Trigonal Gd2Co15Ga2 from first principles

The starting structure is that of Pr2Co15Ga2 (R-3m), with Pr replaced by Gd.

Method
VASP relaxed the atoms and the lattice in PBE+U, with PBE PAW potentials (Co, Ga_d, Gd), a 520 eV cutoff, Gaussian smearing of 0.1 eV, U = 6 eV on Gd f and 4×4×4 k-points along the computed cell's own vectors. The spins are collinear and spin–orbit coupling is left out, so no moment has an orbital part. An atom's moment is the part within a sphere round it, so the atoms' moments needn't add up to the cell's. In a test, such moments on V to Ni lay typically 0.2 to 0.4 μB from measured ordered moments. In a test, a search of spin orders like the one below ended with antiparallel spins for three in four known antiferromagnets, and with parallel ones for seven in eight ferromagnets.

Computing times, on virtual CPUs of a shared Intel Xeon server
Method | k-points | Work | Runs | Total CPU time
PBE+U (VASP) | 4×4×4 | 1 cell of 19 atoms, relaxed | 3 | 2.6 h
A total includes any relaxation, mostly from another method's geometry, and further runs for band edges, spin states, other properties or references, whose cells and meshes can differ.

The PBE+U formation energy is against the pure elements, each relaxed by the same method, and has no fitted corrections. In a test on known compounds, such values lay typically 0.05 eV per atom from measured enthalpies, and over 0.18 in one case of ten. It doesn't show whether the crystal is stable against other compounds.

Structure
The crystal is trigonal (R-3m). Its 19-atom cell in POSCAR format:
Gd2Co15Ga2
1.0
4.1954 2.4222 4.0783
-4.1954 2.4222 4.0783
0 -4.8445 4.0783
Co Ga Gd
15 2 2
Direct
0 0.5 0
0 0 0.5
0.5 0 0
0.2877 0 0.7123
0.7123 0.2877 0
0 0.7123 0.2877
0.2877 0.7123 0
0 0.2877 0.7123
0.7123 0 0.2877
0.3505 0.8489 0.3505
0.3505 0.3505 0.8489
0.8489 0.3505 0.3505
0.6495 0.1511 0.6495
0.6495 0.6495 0.1511
0.1511 0.6495 0.6495
0.8935 0.8935 0.8935
0.1065 0.1065 0.1065
0.6489 0.6489 0.6489
0.3511 0.3511 0.3511

Spin moments in μB, in the same order of atoms:
PBE+U: 1.43 1.43 1.43 1.54 1.54 1.54 1.54 1.54 1.54 1.45 1.45 1.45 1.45 1.45 1.45 −0.05 −0.05 −7.03 −7.03

Results
Property | Method and value
Net spin moment of the 19-atom cell | PBE+U gives 6.72 μB
Formation energy | PBE+U gives −0.109 eV/atom
Volume | PBE+U gives 13.09 Å³ per atom

In PBE+U the state given has antiparallel spins that don't cancel, and no gap or one of under 0.1 eV. Its spins started with sizes of 2.5 μB on Co and 7 μB on Gd. The crystal was first relaxed from a start with the spin of Gd opposed to those of the 3d metals, and one other pattern of signs was then tried at that geometry. The first state is the one given. The other had parallel spins, with a net moment of 34.95 μB for this cell, and lay 22 meV per atom of Co or Gd above it. An order that wasn't tried may lie lower. The relaxation kept the symmetry of the atoms and their starting spins. Any distortions of under 0.02 Å were then averaged out.